Computed properties of HfCoSi (F-43m)

The starting structure is that of NiSi2 (Fm-3m), with half of the Si replaced by Hf and Ni replaced by Co in one ordered arrangement.

How was it computed?
The geometry is from PBEsol (VASP, 450 eV cutoff) under symmetry constraints. Values from the machine-learned potential PET-OMat-S follow a separate relaxation.

Computing times, on virtual CPUs of a shared server
Method | k-points | One run
PBEsol (VASP) | 11×11×11 | 2.8 min on 1 CPU
PET-OMat-S | n/a | under 1 s on 1 CPU
One run is the wall time to compute the 3-atom cell from scratch, at fixed geometry with those k-points, plus any analysis of its bands, orbitals and charges, which differs between methods.

The density of states is a broadened average over interpolated bands, and can be 20% or more from the value at the Fermi level itself. The Fermi velocity is from interpolated bands, which at times puts it 10 to 20% too low. Bulk HfCoSi was computed with parallel spins. At its relaxed geometry under PBEsol, the lower of two antiparallel starts ends within 15 meV per magnetic atom, so the true order is left open.

Where are the atoms?
The crystal is cubic (F-43m). Its primitive cell in extended XYZ format, in Å:
3
Lattice="0 2.8592 2.8592 2.8592 0 2.8592 2.8592 2.8592 0" pbc="T T T"
Si 4.289 4.289 4.289
Co 0 0 0
Hf 1.43 1.43 1.43

What does the calculation predict?
Property | Method and value
Formation energy (eV/atom) | PBEsol gives −0.631, PET-OMat-S gives −0.580
Spin moment per atom (μB) | PBEsol gives 0.26
Volume per atom (Å³) | PBEsol gives 15.58, PET-OMat-S gives 16.11
Bulk modulus (GPa) | PBEsol gives 166, PET-OMat-S gives 144
Density of states at E_F (states/eV per atom) | PBEsol gives 1.45
Shear modulus (GPa) | PBEsol gives 50, PET-OMat-S gives 57
Debye temperature from elasticity (K) | PBEsol gives 309, PET-OMat-S gives 329
Highest phonon at Γ (cm⁻¹) | PBEsol gives 271, PET-OMat-S gives 256
Mean Fermi velocity (10⁵ m/s) | PBEsol gives 1.7

It has no band gap in PBEsol, and the states at the Fermi level are mainly Co d and Hf d.

What is known of its stability?
At 0 K, PBEsol finds no imaginary vibration at the zone centre.